Relaxed structures: PtCdInZn

In PtCdInZn, every Pt atom was replaced by Ni or Pd. Each began in the structure of PtCdInZn, and the atoms and the lattice relaxed within its symmetry.

NiCdInZn (P4mm), held on the lattice of PtCdInZn, relaxed in PBEsol (VASP):
{"group": "P4mm", "cell": {"a": 3.549, "c": 5.609}, "sites": [["Cd", "1b", 0.5, 0.5, 0.7511], ["In", "1b", 0.5, 0.5, 0.2681], ["Ni", "1a", 0, 0, 0.4893], ["Zn", "1a", 0, 0, 0.9916]]}
